Relaxed structures: In4SbP3

In In4SbP3, one Sb atom in 4 was replaced by Si or Ge. All runs used one cell of 32 atoms, in which the atoms and the lattice relaxed.

In4SbP3 (P-43m), relaxed in rev-vdW-DF2 (CP2K):
{"group": "P-43m", "cell": {"a": 6.129}, "sites": [["In", "4e", 0.2621, 0.2621, 0.2621], ["P", "3c", 0, 0.5, 0.5], ["Sb", "1a", 0, 0, 0]]}

Si substituting for Sb in In4SbP3 (P-43m), 1 in 4, relaxed in r2SCAN (VASP):
{"group": "I-43m", "cell": {"a": 12.068}, "sites": [["In", "8c", 0.1216, 0.1216, 0.1216], ["In", "24g", 0.1314, 0.3678, 0.3678], ["P", "24g", 0.0005, 0.2482, 0.2482], ["Sb", "6b", 0, 0, 0.5], ["Si", "2a", 0, 0, 0]]}

Si substituting for Sb in In4SbP3 (P-43m), 1 in 4, relaxed in PBEsol (VASP):
{"group": "I-43m", "cell": {"a": 12.01}, "sites": [["In", "8c", 0.1217, 0.1217, 0.1217], ["In", "24g", 0.1315, 0.3677, 0.3677], ["P", "24g", 0.0007, 0.2481, 0.2481], ["Sb", "6b", 0, 0, 0.5], ["Si", "2a", 0, 0, 0]]}

Si substituting for Sb in In4SbP3 (P-43m), 1 in 4, relaxed in rev-vdW-DF2 (CP2K):
{"group": "I-43m", "cell": {"a": 12.189}, "sites": [["In", "8c", 0.1216, 0.1216, 0.1216], ["In", "24g", 0.1315, 0.3675, 0.3675], ["P", "24g", 0.0006, 0.248, 0.248], ["Sb", "6b", 0, 0, 0.5], ["Si", "2a", 0, 0, 0]]}

Ge substituting for Sb in In4SbP3 (P-43m), 1 in 4, relaxed in r2SCAN (VASP):
{"group": "I-43m", "cell": {"a": 12.08}, "sites": [["Ge", "2a", 0, 0, 0], ["In", "8c", 0.123, 0.123, 0.123], ["In", "24g", 0.1314, 0.368, 0.368], ["P", "24g", 0.0003, 0.2486, 0.2486], ["Sb", "6b", 0, 0, 0.5]]}

Ge substituting for Sb in In4SbP3 (P-43m), 1 in 4, relaxed in PBEsol (VASP):
{"group": "I-43m", "cell": {"a": 12.022}, "sites": [["Ge", "2a", 0, 0, 0], ["In", "8c", 0.1232, 0.1232, 0.1232], ["In", "24g", 0.1315, 0.3679, 0.3679], ["P", "24g", 0.0004, 0.2485, 0.2485], ["Sb", "6b", 0, 0, 0.5]]}

Ge substituting for Sb in In4SbP3 (P-43m), 1 in 4, relaxed in rev-vdW-DF2 (CP2K):
{"group": "I-43m", "cell": {"a": 12.207}, "sites": [["Ge", "2a", 0, 0, 0], ["In", "8c", 0.1234, 0.1234, 0.1234], ["In", "24g", 0.1315, 0.3679, 0.3679], ["P", "24g", 0.0003, 0.2485, 0.2485], ["Sb", "6b", 0, 0, 0.5]]}
